Relaxed structures: NiCl2

Biaxial strain was applied to NiCl2 in the (0001) plane. Positive strain is tensile. The atoms and the rest of the lattice relaxed, so that the only stress is the imposed one.

NiCl2 (R-3m), -2% biaxial strain in the (0001) plane, spin-polarized, relaxed in rev-vdW-DF2 (VASP):
{"group": "R-3m", "cell": {"a": 3.38, "c": 17.197}, "sites": [["Cl", "6c", 0, 0, 0.2555], ["Ni", "3a", 0, 0, 0]]}

NiCl2 (R-3m), -1% biaxial strain in the (0001) plane, spin-polarized, relaxed in rev-vdW-DF2 (VASP):
{"group": "R-3m", "cell": {"a": 3.414, "c": 17.075}, "sites": [["Cl", "6c", 0, 0, 0.2558], ["Ni", "3a", 0, 0, 0]]}

NiCl2 (R-3m), +1% biaxial strain in the (0001) plane, spin-polarized, relaxed in rev-vdW-DF2 (VASP):
{"group": "R-3m", "cell": {"a": 3.483, "c": 16.848}, "sites": [["Cl", "6c", 0, 0, 0.2564], ["Ni", "3a", 0, 0, 0]]}

NiCl2 (R-3m), +2% biaxial strain in the (0001) plane, spin-polarized, relaxed in rev-vdW-DF2 (VASP):
{"group": "R-3m", "cell": {"a": 3.518, "c": 16.737}, "sites": [["Cl", "6c", 0, 0, 0.2567], ["Ni", "3a", 0, 0, 0]]}

NiCl2 (R-3m), +2% biaxial strain in the (0001) plane, other dimensions held, spin-polarized, relaxed in rev-vdW-DF2 (VASP):
{"group": "R-3m", "cell": {"a": 3.518, "c": 16.962}, "sites": [["Cl", "6c", 0, 0, 0.2575], ["Ni", "3a", 0, 0, 0]]}
